Orthorhombic Ba2Fe3RuAs4 from first principles

This crystal was derived from BaCo2As2 (I4/mmm) by replacing Co by Ru, then replacing 75% of the Ru by Fe in an ordered pattern.

PBEsol: plane-wave DFT (our DFT code), gave the structure
SevenNet-0: machine-learned potential, relaxed for itself
r2SCAN: meta-GGA DFT (our DFT code), relaxed for itself
LDA: plane-wave DFT (VASP), at the PBEsol geometry

Computing times, on virtual CPUs of a shared AMD EPYC server
Method | k-points | One run
PBEsol (our DFT code) | 6×5×6 | 2.1 min on 2 CPUs
LDA (VASP) | 6×5×6 | not given
r2SCAN (our DFT code) | 6×5×6 | 2.2 min on 1 CPU
SevenNet-0 | n/a | under 1 s on 1 CPU
One run is the wall time to compute the 10-atom cell from scratch, at fixed geometry with those k-points, plus any analysis of its bands, orbitals and charges, which differs between methods.

The density of states is a broadened average over interpolated bands, and can be 20% or more from the value at the Fermi level itself. The spins were started parallel, and another order may lie lower.

Formation energy (eV/atom): SevenNet-0 gives −0.590
Spin moment per atom (μB): r2SCAN gives 0.77, LDA gives 0.00
Volume per atom (Å³): SevenNet-0 gives 20.36
Bulk modulus (GPa): SevenNet-0 gives 63
Density of states within 0.4 eV of E_F (states/eV per atom): r2SCAN gives 0.57, LDA gives 0.79

r2SCAN-L in the program VASP has no result, as it failed a test of convergence. The hybrid HSE06 in our DFT code has no result, as its electronic state failed the program's own checks.

At 0 K, PBEsol finds no imaginary vibration at the zone centre. Its PBEsol energy of mixing from BaRu2As2 and BaFe2As2 in the I4/mmm structure is +10 meV/atom.

The crystal is orthorhombic (C222). Its primitive cell in POSCAR format:
Ba2Fe3RuAs4
1.0
3.9421 3.9421 0
3.9344 -3.9344 0
-1.971 -1.971 -6.2562
Fe Ru As Ba
3 1 4 2
Direct
0.5 0.25 0.5
0 0.75 0.5
0 0.25 0.5
0.5 0.75 0.5
0.6581 0.0082 0.3001
0.1421 0.4918 0.3001
0.8579 0.4918 0.6999
0.3419 0.0082 0.6999
0 0.9959 0
0.5 0.5041 0